Relaxed structures: WO3

Biaxial strain was applied to WO3 in the (110) plane. Positive strain is tensile. The atoms and the rest of the lattice relaxed, so that the only stress is the imposed one.

WO3 (Pm-3m), relaxed in PBE+rVV10L (VASP):
{"group": "Pm-3m", "cell": {"a": 3.828}, "sites": [["O", "3d", 0, 0, 0.5], ["W", "1a", 0, 0, 0]]}

WO3 (Pm-3m), relaxed in WC (SIESTA):
{"group": "Pm-3m", "cell": {"a": 3.813}, "sites": [["O", "3d", 0, 0, 0.5], ["W", "1a", 0, 0, 0]]}

WO3 (Pm-3m), -0.8% biaxial strain in the (110) plane, relaxed in LDA (GPAW) (doubtful):
{"group": "Cmmm", "cell": {"a": 5.28, "b": 5.357, "c": 3.733}, "sites": [["O", "2d", 0, 0, 0.5], ["O", "4e", 0.25, 0.25, 0], ["W", "2a", 0, 0, 0]]}

WO3 (Pm-3m), -0.8% biaxial strain in the (110) plane, relaxed in PBE+rVV10L (VASP):
{"group": "Cmmm", "cell": {"a": 5.37, "b": 5.447, "c": 3.797}, "sites": [["O", "2d", 0, 0, 0.5], ["O", "4e", 0.25, 0.25, 0], ["W", "2a", 0, 0, 0]]}

WO3 (Pm-3m), -0.8% biaxial strain in the (110) plane, relaxed in WC (SIESTA):
{"group": "Cmmm", "cell": {"a": 5.349, "b": 5.427, "c": 3.783}, "sites": [["O", "2d", 0, 0, 0.5], ["O", "4e", 0.25, 0.25, 0], ["W", "2a", 0, 0, 0]]}

WO3 (Pm-3m), +0.8% biaxial strain in the (110) plane, relaxed in LDA (GPAW) (doubtful):
{"group": "Cmmm", "cell": {"a": 5.289, "b": 5.365, "c": 3.794}, "sites": [["O", "2d", 0, 0, 0.5], ["O", "4e", 0.25, 0.25, 0], ["W", "2a", 0, 0, 0]]}

WO3 (Pm-3m), +0.8% biaxial strain in the (110) plane, relaxed in PBE+rVV10L (VASP):
{"group": "Cmmm", "cell": {"a": 5.38, "b": 5.457, "c": 3.859}, "sites": [["O", "2d", 0, 0, 0.5], ["O", "4e", 0.25, 0.25, 0], ["W", "2a", 0, 0, 0]]}

WO3 (Pm-3m), +0.8% biaxial strain in the (110) plane, relaxed in WC (SIESTA):
{"group": "Cmmm", "cell": {"a": 5.359, "b": 5.436, "c": 3.844}, "sites": [["O", "2d", 0, 0, 0.5], ["O", "4e", 0.25, 0.25, 0], ["W", "2a", 0, 0, 0]]}

WO3 (Pm-3m), +1.6% biaxial strain in the (110) plane, relaxed in LDA (GPAW) (doubtful):
{"group": "Cmmm", "cell": {"a": 5.256, "b": 5.407, "c": 3.824}, "sites": [["O", "2d", 0, 0, 0.5], ["O", "4e", 0.25, 0.25, 0], ["W", "2a", 0, 0, 0]]}

WO3 (Pm-3m), +1.6% biaxial strain in the (110) plane, relaxed in PBE+rVV10L (VASP):
{"group": "Cmmm", "cell": {"a": 5.347, "b": 5.5, "c": 3.889}, "sites": [["O", "2d", 0, 0, 0.5], ["O", "4e", 0.25, 0.25, 0], ["W", "2a", 0, 0, 0]]}

WO3 (Pm-3m), +1.6% biaxial strain in the (110) plane, relaxed in r2SCAN (VASP):
{"group": "Cmmm", "cell": {"a": 5.318, "b": 5.471, "c": 3.869}, "sites": [["O", "2d", 0, 0, 0.5], ["O", "4e", 0.25, 0.25, 0], ["W", "2a", 0, 0, 0]]}

WO3 (Pm-3m), +1.6% biaxial strain in the (110) plane, relaxed in WC (SIESTA):
{"group": "Cmmm", "cell": {"a": 5.327, "b": 5.479, "c": 3.874}, "sites": [["O", "2d", 0, 0, 0.5], ["O", "4e", 0.25, 0.25, 0], ["W", "2a", 0, 0, 0]]}

WO3 (Pm-3m), +1.6% biaxial strain in the (110) plane, other dimensions held, relaxed in LDA (GPAW) (doubtful):
{"group": "Cmmm", "cell": {"a": 5.322, "b": 5.407, "c": 3.824}, "sites": [["O", "2d", 0, 0, 0.5], ["O", "4e", 0.25, 0.25, 0], ["W", "2a", 0, 0, 0]]}

WO3 (Pm-3m), +1.6% biaxial strain in the (110) plane, other dimensions held, relaxed in PBE+rVV10L (VASP):
{"group": "Cmmm", "cell": {"a": 5.414, "b": 5.5, "c": 3.889}, "sites": [["O", "2d", 0, 0, 0.5], ["O", "4e", 0.25, 0.25, 0], ["W", "2a", 0, 0, 0]]}

WO3 (Pm-3m), +1.6% biaxial strain in the (110) plane, other dimensions held, relaxed in WC (SIESTA):
{"group": "Cmmm", "cell": {"a": 5.392, "b": 5.479, "c": 3.874}, "sites": [["O", "2d", 0, 0, 0.5], ["O", "4e", 0.25, 0.25, 0], ["W", "2a", 0, 0, 0]]}
